Relaxed structures from a DFT study of Bi on Si's site in Si2ON2 (Cmc21)

They can include metastable forms and reference structures, such as a clean host or a free molecule. Learned potentials proposed many of the starting structures, and made any amorphous part.

A periodic cell (BiN32O16Si31, charge -3), relaxed in r2SCAN:
80
Lattice="8.8846 -5.5009 0 -8.8846 -5.5009 0 0 -5.5009 -9.712" pbc="T T T"
Si -1.593 -10.278 -9.685
Si 1.604 -10.152 -9.703
O -4.554 -12.383 -9.567
Si 7.217 -10.176 -9.605
O -0.006 -9.961 -9.434
N 5.889 -9.064 -9.158
N -1.964 -11.818 -8.972
N -7.16 -11.64 -8.986
N 2.1 -11.643 -8.985
N 2.493 -8.853 -8.998
N -2.532 -9.021 -8.941
N -5.67 -8.799 -8.91
N -1.883 -6.291 -8.908
O 7.876 -9.524 -8.057
Si 6.215 -9.184 -7.4
Si -1.471 -11.943 -7.317
Si 1.714 -11.804 -7.32
Si -5.796 -9.042 -7.303
Si 2.959 -8.99 -7.33
Si 1.546 -6.234 -7.323
Si -2.81 -9.177 -7.238
Si -1.574 -6.34 -7.231
O 0.132 -12.153 -7.143
O 4.512 -9.221 -7.023
O 0.003 -6.537 -6.863
O -4.323 -9.509 -6.727
N -1.843 -10.428 -6.556
N 2.022 -10.263 -6.58
N -6.881 -10.233 -6.578
N 2.496 -7.488 -6.58
N -2.334 -13.183 -6.531
N 2.618 -13.032 -6.536
N -2.384 -7.697 -6.496
N -2.334 -5.07 -6.352
Si -1.52 -10.257 -4.87
Si 1.644 -10.132 -4.905
Si 6.07 -7.507 -4.904
Si -5.982 -7.418 -4.872
Si 2.912 -7.365 -4.924
Si 1.546 -4.643 -4.927
Si -2.821 -7.52 -4.847
Si -1.655 -4.786 -4.848
O 0.05 -9.868 -4.652
O 4.504 -7.087 -4.699
O -0.058 -4.423 -4.733
O -4.395 -7.197 -4.574
N 2 -11.654 -4.176
N 2.557 -8.867 -4.169
N -1.902 -11.767 -4.129
N -2.46 -9.035 -4.093
N 6.399 -8.995 -4.077
N -6.495 -8.884 -4.115
N 1.985 -6.134 -4.121
N -1.908 -6.293 -4.048
Si 2.9 -9.044 -2.473
Si -7.319 -6.248 -2.503
Si -2.925 -9.181 -2.429
Si -1.555 -6.435 -2.393
Si 7.295 -6.375 -2.434
Si 1.614 -6.318 -2.438
Si -2.825 -3.649 -2.414
Si 2.783 -3.517 -2.448
O 0.004 -12.117 -2.284
O -4.533 -9.359 -2.293
O 4.471 -9.402 -2.215
O 0.043 -6.725 -2.17
N 1.887 -10.234 -1.894
N -2.148 -10.471 -1.668
N -2.524 -7.651 -1.688
N -6.452 -7.51 -1.708
N 2.577 -7.527 -1.69
N -1.944 -4.922 -1.65
N 1.886 -4.78 -1.688
N 6.544 -7.707 -1.65
O 4.626 -6.777 -0.061
Bi 0.829 -9.603 -0.045
Si -3.046 -7.49 -0.035
Si 3.113 -7.37 -0.01
Si -2.793 -1.964 -0.004
Si 2.738 -1.77 -0.022

A periodic cell (BiN32O16Si31, charge -2, net moment 1 μB), relaxed in HSE06:
80
Lattice="8.8846 -5.5009 0 -8.8846 -5.5009 0 0 -5.5009 -9.712" pbc="T T T"
Si -1.567 -10.26 -9.681
Si -2.812 -7.479 -9.691
O 4.538 -12.499 -9.614
O -4.565 -12.332 -9.57
Si 7.066 -10.139 -9.527
O 0.013 -9.94 -9.439
N 5.771 -9.021 -9.124
N -1.973 -11.784 -8.957
N 2.05 -11.663 -8.991
N 2.525 -8.89 -8.999
N 1.745 -6.192 -8.992
N 6.913 -11.747 -8.887
N -2.496 -9.005 -8.931
N -6.109 -8.887 -8.945
O -1.006 -14.919 -8.243
Si 6.128 -9.122 -7.372
Si -1.49 -11.909 -7.304
Si 1.68 -11.818 -7.321
Si -5.913 -9.086 -7.307
Si 2.939 -9.014 -7.321
Si 1.528 -6.284 -7.338
Si -2.822 -9.158 -7.242
Si -1.598 -6.338 -7.218
O 0.102 -12.141 -7.118
O -4.374 -9.477 -6.905
O 4.484 -9.232 -6.946
O -0.025 -6.567 -6.911
N 2.594 -13.061 -6.558
N -6.915 -10.288 -6.565
N 2.015 -10.293 -6.584
N 2.472 -7.521 -6.575
N -2.353 -13.146 -6.515
N -1.876 -10.402 -6.523
N -2.426 -7.671 -6.485
N 6.647 -10.485 -6.388
Si 1.652 -10.161 -4.909
Si -5.979 -7.453 -4.892
Si 6.069 -7.456 -4.875
Si 2.914 -7.386 -4.931
Si 1.552 -4.677 -4.909
Si -1.509 -10.22 -4.847
Si -2.827 -7.487 -4.829
Si -1.631 -4.735 -4.841
O 4.496 -7.065 -4.698
O -0.037 -4.41 -4.696
O 0.066 -9.869 -4.645
O -4.404 -7.198 -4.581
N 1.986 -11.7 -4.204
N 2.589 -8.902 -4.188
N -1.919 -11.708 -4.071
N -2.424 -8.985 -4.065
N -6.443 -8.93 -4.125
N 6.429 -8.942 -4.066
N 1.974 -6.171 -4.124
N -1.938 -6.236 -4.048
Si 2.944 -9.063 -2.508
Si -7.268 -6.31 -2.527
Si 2.839 -3.568 -2.455
Si -2.882 -9.123 -2.404
Si -1.561 -6.387 -2.393
Si 1.6 -6.336 -2.449
Si 7.344 -6.324 -2.387
Si -2.796 -3.595 -2.404
O 0.041 -12.107 -2.256
O -4.472 -9.42 -2.278
O 4.51 -9.356 -2.195
O 0.027 -6.704 -2.189
N 2.002 -10.308 -1.926
N -6.414 -7.566 -1.718
N -2.533 -7.597 -1.665
N 2.557 -7.561 -1.712
N 1.922 -4.813 -1.693
N -1.992 -10.351 -1.591
N 6.523 -7.628 -1.629
N -1.92 -4.871 -1.646
Bi 0.867 -9.71 -0.19
Si -3.067 -7.436 -0.018
Si 2.982 -7.419 -0.024
Si 1.612 -4.661 -0.002
Si 2.759 -1.809 -0.025

A periodic cell (BiN32O16Si31, charge -4, net moment 1 μB), relaxed in HSE06:
80
Lattice="8.8846 -5.5009 0 -8.8846 -5.5009 0 0 -5.5009 -9.712" pbc="T T T"
Si 3.066 -12.877 -9.696
Si 1.614 -10.162 -9.674
Si 2.816 -7.344 -9.694
Bi 0.507 -14.676 -9.567
O -4.458 -12.521 -9.623
O -0.004 -9.935 -9.499
N 6.004 -9.127 -9.162
N -1.915 -11.839 -9.048
N -2.539 -9.05 -8.987
N 2.556 -8.931 -8.956
N -1.863 -6.327 -8.983
N 2.078 -11.649 -8.935
N -5.817 -8.812 -8.91
N 1.889 -6.236 -8.943
O -0.993 -13.885 -7.757
Si -1.384 -12.231 -7.392
Si 6.234 -9.029 -7.393
Si 1.74 -11.781 -7.255
Si -2.795 -9.235 -7.276
Si -5.839 -9.064 -7.299
Si 3.02 -9.029 -7.28
Si -1.508 -6.395 -7.304
Si 1.633 -6.289 -7.341
O 0.173 -11.915 -6.961
O 4.566 -9.364 -7.049
O 0.056 -6.621 -6.944
O -4.331 -9.482 -6.795
N -1.848 -10.479 -6.634
N -2.402 -7.684 -6.569
N 2.597 -13.058 -6.497
N -2.688 -13.013 -6.513
N 6.858 -10.448 -6.546
N -6.867 -10.276 -6.542
N 2.128 -10.283 -6.49
N 2.565 -7.533 -6.505
Si -1.515 -10.315 -4.981
Si -2.819 -7.539 -4.913
Si 5.953 -7.484 -4.875
Si -1.604 -4.754 -4.915
Si 1.565 -4.654 -4.904
Si 1.642 -10.162 -4.847
Si -5.987 -7.42 -4.833
Si 2.876 -7.4 -4.837
O 0.038 -9.925 -4.673
O -0.031 -4.389 -4.677
O -4.382 -7.205 -4.599
O 4.431 -7.105 -4.449
N -1.908 -11.798 -4.166
N -2.451 -9.061 -4.183
N 2.027 -11.659 -4.079
N 6.343 -9.029 -4.136
N -6.473 -8.898 -4.09
N 2.478 -8.879 -4.079
N -1.916 -6.278 -4.143
N 1.959 -6.136 -4.097
Si -2.908 -9.19 -2.532
Si -1.561 -6.423 -2.47
Si 7.307 -6.447 -2.5
Si -2.905 -3.69 -2.461
Si 2.798 -9.078 -2.377
Si 1.613 -6.305 -2.418
Si -7.33 -6.228 -2.386
Si 2.805 -3.522 -2.426
O -0.007 -12.202 -2.265
O -4.501 -9.379 -2.315
O 4.4 -9.447 -2.207
O 0.029 -6.655 -2.234
N -2.139 -10.51 -1.768
N 1.736 -10.199 -1.765
N -2.48 -7.692 -1.774
N 6.477 -7.731 -1.709
N -6.426 -7.53 -1.673
N 2.563 -7.508 -1.663
N -1.986 -4.938 -1.7
N 1.93 -4.788 -1.657
Si -2.938 -7.533 -0.099
Si 7.123 -4.784 -0.089
O 4.608 -6.837 -0.005
Si -1.587 -4.806 -0.011
Si -2.814 -2.017 -0.042

A periodic cell (BiN32O16Si31, net moment 1 μB), relaxed in HSE06:
80
Lattice="8.8846 -5.5009 0 -8.8846 -5.5009 0 0 -5.5009 -9.712" pbc="T T T"
Si -3.023 -12.844 -9.695
Si -1.543 -10.176 -9.68
Si -2.796 -7.4 -9.698
O 4.522 -12.506 -9.601
O -4.576 -12.401 -9.556
Si 7.041 -10.047 -9.586
O 0.041 -9.912 -9.437
O -0.514 -14.838 -8.965
N 1.982 -11.743 -8.981
N 2.573 -9.009 -8.986
N 1.757 -6.374 -8.953
N -2.006 -11.669 -8.93
N 6.925 -11.627 -8.909
N -6.138 -8.91 -8.94
N -2.442 -8.903 -8.924
N 5.952 -8.895 -8.93
Si 1.586 -11.891 -7.312
Si -1.555 -11.828 -7.275
Si -5.912 -9.118 -7.276
Si 2.839 -9.113 -7.288
Si 1.53 -6.371 -7.279
Si -2.805 -9.066 -7.246
Si 5.897 -9.025 -7.212
Si -1.599 -6.268 -7.238
O 0.009 -12.213 -7.087
O -4.356 -9.444 -6.951
O -0.042 -6.578 -6.925
O 4.371 -9.393 -6.835
N 2.541 -13.114 -6.559
N -6.887 -10.36 -6.574
N 1.908 -10.364 -6.573
N 2.462 -7.602 -6.55
N -2.509 -13.026 -6.499
N -1.852 -10.297 -6.505
N 6.866 -10.271 -6.503
N -2.493 -7.542 -6.502
Si 1.612 -10.215 -4.889
Si -5.989 -7.497 -4.899
Si 2.91 -7.448 -4.904
Si 1.595 -4.731 -4.899
Si -1.559 -4.639 -4.856
Si -1.508 -10.131 -4.828
Si -2.857 -7.396 -4.831
Si 6.053 -7.364 -4.818
O 0.031 -4.389 -4.666
O 0.066 -9.828 -4.565
O -4.438 -7.138 -4.587
O 4.467 -7.072 -4.613
N 1.91 -11.785 -4.22
N 2.611 -8.983 -4.193
N -6.359 -9.005 -4.138
N -2.425 -8.886 -4.066
N 6.503 -8.855 -4.076
N 1.949 -6.243 -4.127
N -1.974 -6.129 -4.074
N -1.923 -11.616 -4.045
Si 3.027 -9.094 -2.538
Si -7.233 -6.41 -2.545
Si 1.566 -6.409 -2.456
Si 2.874 -3.664 -2.462
Si -2.869 -9.039 -2.411
Si -1.578 -6.321 -2.408
Si 7.368 -6.237 -2.373
Si -2.72 -3.516 -2.411
O 0.075 -11.956 -2.154
O -4.43 -9.431 -2.223
O 4.589 -9.251 -2.207
O -0.012 -6.718 -2.211
N 2.281 -10.473 -1.938
N -6.454 -7.687 -1.711
N 2.475 -7.672 -1.69
N 1.967 -4.911 -1.692
N -1.954 -10.253 -1.587
N -2.55 -7.526 -1.64
N 6.561 -7.542 -1.625
N -1.876 -4.8 -1.647
Bi 1.242 -10.034 -0.159
Si 2.969 -7.425 -0.037
Si 1.61 -4.736 -0.014
Si 2.795 -1.966 -0.035

A periodic cell (BiN32O16Si31, charge -4, net moment 1 μB), relaxed in DD-RSH-CAM:
80
Lattice="8.8846 -5.5009 0 -8.8846 -5.5009 0 0 -5.5009 -9.712" pbc="T T T"
Si 3.059 -12.89 -9.695
O -4.467 -12.573 -9.668
Si 1.621 -10.179 -9.675
Si 2.814 -7.369 -9.692
Bi 0.481 -14.708 -9.592
O 0.005 -9.994 -9.529
N 6.011 -9.113 -9.154
N -1.944 -11.827 -9.039
N -2.499 -9.04 -8.975
N -1.906 -6.308 -8.968
N 2.104 -11.65 -8.928
N 2.536 -8.943 -8.943
N -5.871 -8.803 -8.889
N 1.933 -6.254 -8.918
O -1.012 -13.865 -7.777
Si -1.383 -12.239 -7.401
Si 6.238 -9.006 -7.388
Si 1.738 -11.788 -7.257
Si -2.778 -9.216 -7.269
Si -5.842 -9.061 -7.288
Si 3.012 -9.034 -7.273
Si -1.513 -6.372 -7.3
Si 1.637 -6.292 -7.332
O 4.564 -9.304 -7.063
O 0.169 -11.901 -7.025
O 0.051 -6.564 -6.983
O -4.318 -9.422 -6.829
N -1.858 -10.469 -6.619
N -2.375 -7.671 -6.554
N 2.567 -13.069 -6.483
N -2.658 -13.014 -6.487
N 6.851 -10.427 -6.541
N -6.836 -10.293 -6.524
N 2.142 -10.303 -6.482
N 2.525 -7.556 -6.489
Si -1.517 -10.314 -4.974
Si -2.816 -7.534 -4.908
Si 5.956 -7.483 -4.863
Si -1.598 -4.749 -4.913
Si 1.575 -4.67 -4.897
Si 1.644 -10.182 -4.845
Si -5.986 -7.435 -4.829
Si 2.866 -7.422 -4.833
O 0.044 -9.988 -4.688
O -0.02 -4.441 -4.7
O -4.384 -7.25 -4.628
O 4.422 -7.166 -4.483
N -2.426 -9.046 -4.171
N -1.945 -11.777 -4.147
N 2.046 -11.669 -4.071
N 6.38 -9.016 -4.121
N -6.484 -8.905 -4.08
N 2.456 -8.891 -4.072
N -1.941 -6.26 -4.134
N 1.981 -6.144 -4.086
Si -2.906 -9.171 -2.529
Si -1.562 -6.408 -2.469
Si 7.299 -6.426 -2.492
Si -2.892 -3.672 -2.455
Si 2.807 -9.076 -2.38
Si 1.614 -6.307 -2.415
Si -7.327 -6.231 -2.386
Si 2.805 -3.523 -2.423
O -0.016 -12.128 -2.291
O -4.496 -9.315 -2.335
O 0.026 -6.602 -2.26
O 4.414 -9.384 -2.232
N -2.172 -10.504 -1.756
N 1.782 -10.216 -1.759
N -2.457 -7.686 -1.765
N 6.508 -7.726 -1.695
N -6.468 -7.55 -1.661
N 2.537 -7.521 -1.655
N -2.001 -4.935 -1.692
N 1.964 -4.804 -1.649
Si -2.941 -7.53 -0.102
Si 7.092 -4.783 -0.085
O 4.604 -6.915 -0.028
Si -1.582 -4.811 -0.01
Si -2.804 -2.024 -0.038

A periodic cell (BiN32O16Si31, net moment 1 μB), relaxed in DD-RSH-CAM:
80
Lattice="8.8846 -5.5009 0 -8.8846 -5.5009 0 0 -5.5009 -9.712" pbc="T T T"
Si -3.009 -12.861 -9.695
Si -1.548 -10.19 -9.679
Si -2.799 -7.422 -9.697
O 4.52 -12.581 -9.633
O -4.564 -12.472 -9.589
Si 7.025 -10.078 -9.579
O 0.037 -9.968 -9.478
O -0.513 -14.946 -8.953
N 2.017 -11.724 -8.97
N 2.532 -8.989 -8.973
N -2.024 -11.671 -8.921
N 6.876 -11.64 -8.892
N -6.187 -8.888 -8.922
N -2.415 -8.908 -8.914
N 5.992 -8.893 -8.918
N 1.811 -6.343 -8.937
Si 1.594 -11.877 -7.31
Si -1.555 -11.823 -7.274
Si -5.925 -9.101 -7.272
Si 2.829 -9.092 -7.283
Si 1.536 -6.348 -7.276
Si -2.807 -9.063 -7.244
Si 5.903 -9.02 -7.209
Si -1.603 -6.267 -7.235
O 0.015 -12.146 -7.122
O -4.365 -9.374 -6.986
O -0.038 -6.517 -6.979
O 4.366 -9.321 -6.874
N 1.94 -10.363 -6.561
N 2.508 -13.115 -6.54
N -2.47 -13.04 -6.488
N -6.859 -10.357 -6.55
N -1.894 -10.312 -6.495
N 6.83 -10.285 -6.489
N -2.449 -7.56 -6.486
N 2.422 -7.599 -6.533
Si 1.615 -10.217 -4.887
Si -5.992 -7.497 -4.893
Si 2.906 -7.448 -4.902
Si -1.564 -4.659 -4.853
Si 1.595 -4.73 -4.888
Si -1.514 -10.151 -4.828
Si -2.85 -7.417 -4.828
Si 6.058 -7.381 -4.819
O 4.471 -7.135 -4.651
O 0.024 -4.455 -4.694
O 0.061 -9.893 -4.605
O -4.432 -7.205 -4.626
N 1.95 -11.767 -4.202
N 2.571 -8.964 -4.177
N -6.397 -8.987 -4.12
N -2.399 -8.894 -4.053
N 6.528 -8.861 -4.069
N 1.987 -6.226 -4.111
N -1.999 -6.137 -4.063
N -1.948 -11.623 -4.036
Si 3.023 -9.076 -2.538
Si -7.229 -6.392 -2.539
Si 1.574 -6.389 -2.451
Si 2.869 -3.643 -2.455
Si -2.865 -9.038 -2.407
Si -1.577 -6.316 -2.406
Si 7.365 -6.238 -2.373
Si -2.72 -3.513 -2.411
O 4.587 -9.183 -2.254
O 0.076 -11.898 -2.192
O -4.434 -9.355 -2.246
O -0.005 -6.645 -2.238
N 2.323 -10.473 -1.934
N -6.485 -7.681 -1.696
N 2.45 -7.667 -1.678
N 1.999 -4.906 -1.677
N -1.993 -10.273 -1.574
N 6.593 -7.555 -1.613
N -2.503 -7.543 -1.625
N -1.917 -4.812 -1.636
Bi 1.257 -10.037 -0.151
Si 2.962 -7.427 -0.032
Si 1.611 -4.734 -0.01
Si 2.795 -1.964 -0.031

A periodic cell (BiN32O16Si31, charge -2, net moment 1 μB), relaxed in HSE06:
80
Lattice="8.8846 -5.5009 0 -8.8846 -5.5009 0 0 -5.5009 -9.712" pbc="T T T"
Si -1.537 -10.248 -9.682
Si -2.819 -7.482 -9.681
O 4.511 -12.595 -9.552
O -4.564 -12.289 -9.613
Si 6.952 -10.109 -9.514
O 0.041 -9.925 -9.444
N 5.69 -8.986 -9.116
N 2.625 -14.398 -8.955
N -1.967 -11.768 -8.956
N 2.036 -11.678 -8.992
N 2.581 -8.927 -9.001
N 1.753 -6.264 -8.986
N 6.869 -11.713 -8.884
N -2.456 -8.993 -8.927
O -1.049 -14.874 -8.316
Si 6.116 -9.103 -7.364
Si 1.529 -6.325 -7.358
Si -1.5 -11.89 -7.3
Si 1.669 -11.832 -7.32
Si -5.966 -9.116 -7.325
Si -2.834 -9.146 -7.25
Si 2.951 -9.039 -7.313
Si -1.6 -6.334 -7.218
O 0.088 -12.139 -7.102
O -4.4 -9.471 -6.999
O 4.491 -9.278 -6.903
O -0.034 -6.605 -6.936
N 2.573 -13.088 -6.561
N -6.927 -10.326 -6.564
N 2.017 -10.314 -6.578
N 2.478 -7.549 -6.566
N -2.374 -13.123 -6.516
N -1.89 -10.384 -6.515
N -2.456 -7.654 -6.488
N 6.705 -10.453 -6.392
Si 1.657 -10.18 -4.901
Si -5.985 -7.47 -4.896
Si 2.921 -7.408 -4.928
Si 6.072 -7.439 -4.864
Si 1.568 -4.702 -4.907
Si -1.505 -10.204 -4.844
Si -2.834 -7.47 -4.828
Si -1.608 -4.721 -4.832
O 4.499 -7.069 -4.676
O -0.014 -4.412 -4.663
O 0.072 -9.866 -4.643
O -4.412 -7.188 -4.588
N 1.973 -11.725 -4.196
N 2.605 -8.926 -4.188
N -1.922 -11.684 -4.054
N -6.409 -8.959 -4.132
N -2.415 -8.965 -4.062
N 6.458 -8.92 -4.062
N 1.979 -6.194 -4.127
N -1.942 -6.221 -4.047
Si 2.968 -9.078 -2.511
Si -7.25 -6.316 -2.505
Si 1.615 -6.347 -2.454
Si 2.862 -3.585 -2.458
Si -2.864 -9.095 -2.402
Si -1.545 -6.369 -2.395
Si 7.355 -6.302 -2.371
Si -2.777 -3.578 -2.402
O -4.444 -9.427 -2.268
O 0.048 -12.082 -2.231
O 4.536 -9.359 -2.2
O 0.037 -6.69 -2.203
N 2.045 -10.32 -1.909
N -6.41 -7.594 -1.722
N -2.518 -7.577 -1.661
N 2.585 -7.564 -1.731
N 1.951 -4.831 -1.696
N -1.962 -10.314 -1.56
N 6.511 -7.597 -1.623
N -1.892 -4.85 -1.647
Bi 0.822 -9.627 -0.254
Si -3.076 -7.402 -0.024
Si 2.943 -7.44 -0.032
Si 1.639 -4.668 -0.006
Si 2.772 -1.829 -0.022

A periodic cell (BiN32O16Si31, charge -2, net moment 1 μB), relaxed in DD-RSH-CAM:
80
Lattice="8.8846 -5.5009 0 -8.8846 -5.5009 0 0 -5.5009 -9.712" pbc="T T T"
Si -1.538 -10.249 -9.685
Si -2.821 -7.493 -9.686
O 4.506 -12.664 -9.593
O -4.557 -12.343 -9.648
Si 6.931 -10.121 -9.511
O 0.042 -9.971 -9.484
N 5.719 -8.97 -9.104
N 2.059 -11.67 -8.979
N 2.559 -8.931 -8.985
N 1.815 -6.266 -8.955
N 2.585 -14.377 -8.935
N -1.985 -11.755 -8.947
N 6.819 -11.715 -8.875
N -2.428 -8.987 -8.92
O -1.06 -14.942 -8.318
Si 6.108 -9.099 -7.356
Si -1.51 -11.878 -7.298
Si 1.661 -11.826 -7.317
Si -5.976 -9.102 -7.316
Si -2.829 -9.128 -7.25
Si 2.943 -9.038 -7.304
Si 1.539 -6.32 -7.343
Si -1.6 -6.317 -7.224
O 0.078 -12.081 -7.133
O -4.4 -9.394 -7.03
O -0.034 -6.552 -6.982
O 4.485 -9.239 -6.927
N 2.035 -10.324 -6.565
N -2.35 -13.127 -6.51
N 2.531 -13.092 -6.544
N -1.926 -10.386 -6.504
N -6.893 -10.333 -6.544
N -2.417 -7.653 -6.478
N 2.451 -7.563 -6.545
N 6.687 -10.451 -6.386
Si 1.655 -10.19 -4.898
Si -5.986 -7.476 -4.891
Si 6.076 -7.45 -4.863
Si 2.917 -7.421 -4.92
Si 1.574 -4.71 -4.897
Si -1.513 -10.214 -4.841
Si -2.828 -7.476 -4.829
Si -1.606 -4.729 -4.835
O 0.068 -9.933 -4.669
O 4.499 -7.136 -4.701
O -0.011 -4.474 -4.689
O -4.409 -7.248 -4.631
N 2.01 -11.717 -4.179
N 2.569 -8.922 -4.171
N -6.432 -8.953 -4.119
N -2.389 -8.959 -4.051
N 6.493 -8.918 -4.057
N 2.011 -6.19 -4.114
N -1.952 -11.68 -4.045
N -1.97 -6.214 -4.04
Si 2.964 -9.07 -2.506
Si -7.241 -6.309 -2.5
Si 1.618 -6.338 -2.452
Si 2.86 -3.576 -2.452
Si -2.859 -9.082 -2.399
Si -1.549 -6.356 -2.398
Si 7.354 -6.296 -2.37
Si -2.772 -3.567 -2.406
O 0.05 -12.013 -2.271
O -4.441 -9.357 -2.286
O 4.538 -9.284 -2.241
O 0.036 -6.62 -2.236
N 2.089 -10.333 -1.889
N -6.446 -7.603 -1.706
N -2.488 -7.576 -1.653
N 2.548 -7.573 -1.715
N 1.988 -4.839 -1.682
N -1.991 -10.321 -1.555
N 6.545 -7.604 -1.614
N -1.924 -4.852 -1.64
Bi 0.836 -9.677 -0.246
Si -3.063 -7.402 -0.027
Si 2.934 -7.441 -0.026
Si 1.642 -4.676 -0.004
Si 2.781 -1.847 -0.017

A periodic cell (BiN32O16Si31, charge +1), relaxed in HSE06:
80
Lattice="8.8846 -5.5009 0 -8.8846 -5.5009 0 0 -5.5009 -9.712" pbc="T T T"
Si -2.966 -12.875 -9.711
Si -1.566 -10.185 -9.694
Si 7.084 -10.105 -9.67
Si -2.801 -7.414 -9.703
O -4.537 -12.47 -9.54
O 4.528 -12.475 -9.544
O 0.015 -9.895 -9.454
O -0.354 -14.897 -9.276
N 1.966 -11.722 -8.974
N 2.555 -9.016 -8.976
N -1.993 -11.681 -8.939
N 6.981 -11.654 -8.939
N -6.104 -8.854 -8.906
N -2.47 -8.919 -8.935
N 6.102 -8.915 -8.942
N 1.785 -6.429 -8.918
Si 1.575 -11.875 -7.302
Si -1.561 -11.838 -7.28
Si -2.804 -9.076 -7.252
Si 2.854 -9.124 -7.282
Si -5.904 -9.09 -7.216
Si 5.937 -9.052 -7.234
Si 1.54 -6.389 -7.223
Si -1.588 -6.29 -7.25
O 0.006 -12.219 -7.089
O -4.359 -9.438 -6.932
O 4.397 -9.415 -6.906
O -0.029 -6.6 -6.927
N 1.909 -10.356 -6.56
N -6.901 -10.346 -6.574
N -2.506 -13.05 -6.513
N 2.531 -13.09 -6.536
N -1.865 -10.313 -6.518
N 6.9 -10.288 -6.522
N -2.489 -7.552 -6.517
N 2.487 -7.61 -6.537
Si 1.585 -10.195 -4.884
Si -5.991 -7.461 -4.875
Si 2.907 -7.434 -4.887
Si -1.572 -4.658 -4.858
Si 1.577 -4.704 -4.886
Si -1.533 -10.156 -4.839
Si -2.858 -7.41 -4.845
Si 6.04 -7.399 -4.838
O 0.013 -4.375 -4.66
O 0.037 -9.841 -4.572
O -4.435 -7.126 -4.592
O 4.463 -7.084 -4.607
N 1.922 -11.742 -4.179
N 2.568 -8.96 -4.176
N -1.931 -11.656 -4.078
N -6.384 -8.971 -4.131
N -2.457 -8.912 -4.09
N 6.44 -8.9 -4.085
N -1.963 -6.155 -4.087
N 1.953 -6.216 -4.126
Si 2.967 -9.059 -2.531
Si -7.321 -6.42 -2.536
Si 1.561 -6.373 -2.455
Si 2.861 -3.635 -2.461
Si -2.884 -9.057 -2.436
Si -1.578 -6.335 -2.42
Si 7.308 -6.298 -2.408
Si -2.799 -3.568 -2.419
O -4.451 -9.403 -2.214
O 4.505 -9.371 -2.189
O -0.006 -6.7 -2.208
O 0.006 -12.069 -2.143
N 2.008 -10.363 -1.949
N -6.445 -7.636 -1.705
N -2.525 -7.558 -1.656
N 2.491 -7.627 -1.677
N 6.462 -7.576 -1.652
N 1.954 -4.877 -1.689
N -1.917 -4.825 -1.655
N -1.997 -10.307 -1.642
Bi 1.431 -10.098 -0.029
Si 2.979 -7.354 -0.036
Si 1.578 -4.722 -0.015
Si 2.839 -2.016 -0.038

A periodic cell (BiN32O16Si31, charge -1), relaxed in HSE06:
80
Lattice="8.8846 -5.5009 0 -8.8846 -5.5009 0 0 -5.5009 -9.712" pbc="T T T"
Si -3.053 -12.855 -9.671
Si -1.56 -10.191 -9.662
Si -2.805 -7.427 -9.695
O -4.6 -12.404 -9.548
Si 7.051 -10.079 -9.468
O 0.031 -9.944 -9.452
N 2.01 -11.73 -9.002
N 2.532 -8.97 -9.008
N -6.18 -8.904 -8.962
N 1.704 -6.29 -9.027
N -2.025 -11.68 -8.911
N -2.452 -8.923 -8.905
N 5.945 -8.89 -8.911
N 6.803 -11.663 -8.847
O -0.533 -15.119 -8.651
Si 1.49 -6.319 -7.357
Si 1.608 -11.882 -7.335
Si -1.55 -11.835 -7.264
Si -5.94 -9.12 -7.322
Si 2.81 -9.069 -7.316
Si -2.821 -9.081 -7.226
Si 5.892 -9.021 -7.193
Si -1.629 -6.273 -7.213
O 0.024 -12.184 -7.118
O -4.379 -9.443 -6.968
O -0.065 -6.566 -6.931
O 4.343 -9.319 -6.848
N 2.544 -13.113 -6.577
N -6.892 -10.352 -6.584
N 1.917 -10.351 -6.6
N 2.417 -7.564 -6.587
N -2.468 -13.04 -6.471
N -1.875 -10.316 -6.479
N -2.476 -7.578 -6.461
N 6.769 -10.309 -6.445
Si 1.635 -10.22 -4.912
Si -5.997 -7.515 -4.918
Si 2.904 -7.443 -4.944
Si 1.593 -4.746 -4.919
Si -1.498 -10.137 -4.806
Si -2.854 -7.423 -4.8
Si 6.07 -7.357 -4.797
Si -1.577 -4.657 -4.839
O 4.473 -7.071 -4.66
O 0.019 -4.434 -4.685
O 0.082 -9.833 -4.592
O -4.441 -7.189 -4.583
N 1.914 -11.793 -4.258
N 2.628 -8.98 -4.222
N -6.371 -9.019 -4.15
N 6.551 -8.839 -4.057
N 1.953 -6.251 -4.138
N -1.918 -11.61 -3.999
N -2.394 -8.896 -4.016
N -2.002 -6.136 -4.044
Si 3.076 -9.118 -2.563
Si -7.126 -6.362 -2.559
Si 1.563 -6.423 -2.471
Si 2.873 -3.673 -2.473
Si -2.853 -9.063 -2.36
Si -1.598 -6.329 -2.386
Si -2.657 -3.479 -2.395
Si 7.435 -6.208 -2.33
O 0.157 -11.821 -2.185
O -4.424 -9.448 -2.233
O 4.645 -9.039 -2.237
O -0.024 -6.704 -2.218
N -6.342 -5.046 -1.951
N -6.466 -7.709 -1.729
N 2.435 -7.701 -1.717
N 1.968 -4.923 -1.707
N 6.708 -7.553 -1.574
N -2.553 -7.536 -1.608
N -1.906 -4.814 -1.626
N -1.933 -10.253 -1.504
Bi 1.118 -9.887 -0.338
Si 2.954 -7.45 -0.068
Si 2.743 -1.905 -0.054
O 4.512 -7.047 -0.014
Si 1.613 -4.728 -0.03
